Relaxed structures: Ti2ZnSn

In Ti2ZnSn, a fraction x of the Zn atoms was replaced by Li. Every composition used one cell of 12 atoms with 3 of these sites, and the atoms and the lattice relaxed.

Ti2ZnSn (C2/m), relaxed in PBEsol (our DFT code):
{"group": "C2/m", "cell": {"a": 5.683, "b": 5.671, "c": 4.125, "beta": 90.01}, "sites": [["Sn", "2b", 0, 0.5, 0], ["Ti", "4f", 0.25, 0.25, 0.5], ["Zn", "2a", 0, 0, 0]]}

Ti2ZnSn (C2/m), relaxed in SG4 (VASP):
{"group": "C2/m", "cell": {"a": 5.692, "b": 5.681, "c": 4.129, "beta": 90.01}, "sites": [["Sn", "2b", 0, 0.5, 0], ["Ti", "4f", 0.25, 0.25, 0.5], ["Zn", "2a", 0, 0, 0]]}

Ti2ZnSn (started in C2/m), relaxed in HSE06 (our DFT code):
{"group": "Cmmm", "cell": {"a": 5.72, "b": 5.731, "c": 4.169}, "sites": [["Sn", "2b", 0, 0.5, 0], ["Ti", "4f", 0.25, 0.25, 0.5], ["Zn", "2a", 0, 0, 0]]}

Ti6LiZn2Sn3 (C2/m), relaxed in SG4 (VASP):
{"group": "C2/m", "cell": {"a": 10.059, "b": 5.687, "c": 7.04, "beta": 91.72}, "sites": [["Li", "2a", 0, 0, 0], ["Sn", "2b", 0, 0.5, 0], ["Sn", "4i", 0.1623, 0, 0.3265], ["Ti", "4e", 0.25, 0.25, 0], ["Ti", "8j", 0.0853, 0.2523, 0.6628], ["Zn", "4i", 0.1682, 0.5, 0.3329]]}

Ti6LiZn2Sn3 (C2/m), relaxed in r2SCAN (our DFT code):
{"group": "C2/m", "cell": {"a": 10.113, "b": 5.743, "c": 7.097, "beta": 91.31}, "sites": [["Li", "2a", 0, 0, 0], ["Sn", "2b", 0, 0.5, 0], ["Sn", "4i", 0.1628, 0, 0.3267], ["Ti", "4e", 0.25, 0.25, 0], ["Ti", "8j", 0.0847, 0.2524, 0.6625], ["Zn", "4i", 0.1685, 0.5, 0.3327]]}

Ti6LiZn2Sn3 (C2/m), relaxed in HSE06 (our DFT code):
{"group": "C2/m", "cell": {"a": 10.092, "b": 5.755, "c": 7.095, "beta": 91.04}, "sites": [["Li", "2a", 0, 0, 0], ["Sn", "2b", 0, 0.5, 0], ["Sn", "4i", 0.1641, 0, 0.3276], ["Ti", "4e", 0.25, 0.25, 0], ["Ti", "8j", 0.0829, 0.2523, 0.6631], ["Zn", "4i", 0.1692, 0.5, 0.333]]}

Ti6Li2ZnSn3 (C2/m), relaxed in r2SCAN (our DFT code):
{"group": "C2/m", "cell": {"a": 10.156, "b": 5.749, "c": 7.109, "beta": 91.8}, "sites": [["Li", "4i", 0.1651, 0.5, 0.8346], ["Sn", "2d", 0, 0.5, 0.5], ["Sn", "4i", 0.1698, 0, 0.8393], ["Ti", "4f", 0.25, 0.25, 0.5], ["Ti", "8j", 0.0823, 0.2475, 0.1712], ["Zn", "2c", 0, 0, 0.5]]}

Ti2LiSn (Cmmm), relaxed in PBEsol (our DFT code):
{"group": "Cmmm", "cell": {"a": 5.573, "b": 5.575, "c": 4.313}, "sites": [["Li", "2a", 0, 0, 0], ["Sn", "2b", 0, 0.5, 0], ["Ti", "4f", 0.25, 0.25, 0.5]]}

Ti2LiSn (Cmmm), relaxed in SG4 (VASP):
{"group": "Cmmm", "cell": {"a": 5.596, "b": 5.597, "c": 4.298}, "sites": [["Li", "2a", 0, 0, 0], ["Sn", "2b", 0, 0.5, 0], ["Ti", "4f", 0.25, 0.25, 0.5]]}

Ti2LiSn (Cmmm), relaxed in r2SCAN (our DFT code):
{"group": "Cmmm", "cell": {"a": 5.712, "b": 5.715, "c": 4.255}, "sites": [["Li", "2a", 0, 0, 0], ["Sn", "2b", 0, 0.5, 0], ["Ti", "4f", 0.25, 0.25, 0.5]]}
